Crystal record: WTi2Se6 (P-6m2)

WTi2Se6 was modelled from WMo2Se6 (P-6m2) by replacing Mo by Ti.

Structure relaxed by r2SCAN+rVV10 in the program VASP. Also run on that structure: RPA@r2SCAN (VASP). Relaxed separately: rev-vdW-DF2 (VASP).

Computing times, on virtual CPUs of a shared Intel Xeon server
Method | k-points | One run
r2SCAN+rVV10 (VASP) | 12×12×2 | not given
rev-vdW-DF2 (VASP) | 12×12×2 | not given
r2SCAN (VASP) | 12×12×2 | not given
TM (VASP) | 12×12×2 | not given
RPA@r2SCAN (VASP) | n/a | not given
PBEsol+DMFT (w2dynamics) | 12×12×2 | 7.3 min on 8 CPUs
One run is the wall time to compute the 9-atom cell from scratch, at fixed geometry with those k-points, plus any analysis of its bands, orbitals and charges, which differs between methods. The RPA's time for a cell covers about twenty starts of its program, on the primitive cell and several k-meshes, which count as one run. DMFT's k-points and times are for primitive cells, which can have fewer atoms, and one run covers its bands and all the iterations of its loop.

A machine-learned potential finds that this structure, once disturbed, distorts and gains at least 12 meV per atom. The RPA's numerical error is about 5 meV per atom in a crystal with a clear gap and 15 in one without, or at times three times that, so it doesn't resolve smaller differences. The density of states is a broadened average over interpolated bands, and can be 20% or more from the value at the Fermi level itself.

data_WTi2Se6
_symmetry_space_group_name_H-M 'P-6m2'
_symmetry_Int_Tables_number 187
_cell_length_a 3.418
_cell_length_b 3.418
_cell_length_c 19.845
_cell_angle_alpha 90
_cell_angle_beta 90
_cell_angle_gamma 120
loop_
_atom_site_label
_atom_site_fract_x
_atom_site_fract_y
_atom_site_fract_z
Se1 0.6667 0.3333 0.2439
Se2 0.6667 0.3333 0.4071
Se3 0 0 0.082
Ti1 0 0 0.3257
W1 0.6667 0.3333 0

Method | Formation energy (eV/atom) | Volume per atom (Å³) | Density of states at E_F (states/eV per atom)
r2SCAN+rVV10 | −0.960 | 22.31 | 0.25
rev-vdW-DF2 | −0.846 | 21.93 | 0.28
RPA@r2SCAN | −0.907 | n/a | n/a

It has no band gap in r2SCAN+rVV10, and the states at the Fermi level are mainly Ti d. The tight-binding model GFN1-xTB has no result, as it relaxes the crystal to another structure. Dynamical mean-field theory (PBEsol+DMFT in w2dynamics; U = 3.7 eV and J = 0.57 eV on Ti d; a static U of 3 eV on Se p) describes the paramagnet at 600 K. Such results depend on U and J, and some true Mott insulators stay metals. The paramagnet is a Fermi liquid. It has a mass enhancement of 1.1 and no large unscreened d moment.